Crystal record: Ag2SnBiTe4 (Imma)

This crystal was derived from Ag2SnBiTe4 (P2/m) by rearranging the Ag and Bi atoms into a pattern of space group Imma.

We optimised the atoms and lattice with plane-wave r2SCAN in VASP, keeping the symmetry. For comparison we relaxed it with PBEsol (VASP) and the machine-learned potential PET-MAD-S 1.6.

Computing times, on virtual CPUs of a shared Intel Xeon server
Method | k-points | One run
r2SCAN (VASP) | 5×5×5 | not given
r2SCAN (GPAW) | 5×5×5 | 26 min on 8 CPUs
PBEsol (VASP) | 5×5×5 | not given
r2SCAN-L (VASP) | 5×5×5 | not given
PET-MAD-S 1.6 | n/a | under 1 s on 1 CPU
One run is the wall time to compute the 16-atom cell from scratch, at fixed geometry with those k-points, plus any analysis of its bands, orbitals and charges, which differs between methods.

A machine-learned potential finds that this structure, once disturbed, distorts and gains at least 8 meV per atom. The density of states is a broadened average over interpolated bands, and can be 20% or more from the value at the Fermi level itself.

Property | Method and value
Formation energy (eV/atom) | r2SCAN gives −0.130, PBEsol gives −0.101, PET-MAD-S 1.6 gives −0.136
Volume per atom (Å³) | r2SCAN gives 28.91, PBEsol gives 27.70, PET-MAD-S 1.6 gives 29.18
Density of states within 0.4 eV of E_F (states/eV per atom) | r2SCAN gives 0.39, PBEsol gives 0.40

It has no band gap in r2SCAN.

At 0 K, PET-MAD-S 1.6 finds it unstable, with imaginary vibration at the zone centre (down to 48i cm⁻¹). In r2SCAN another ordering, of space group P2/m, lies 55 meV/atom lower.

Orthorhombic, Imma (No. 74), with a = 8.696 Å, b = 12.312 Å, c = 8.642 Å
Ag 4d (1/4, 1/4, 3/4), 4b (0, 0, 1/2)
Bi 4a (0, 0, 0)
Sn 4c (1/4, 1/4, 1/4)
Te 8g (1/4, 0.0030, 3/4), 4e (0, 1/4, 0.509), 4e (0, 3/4, 0.010)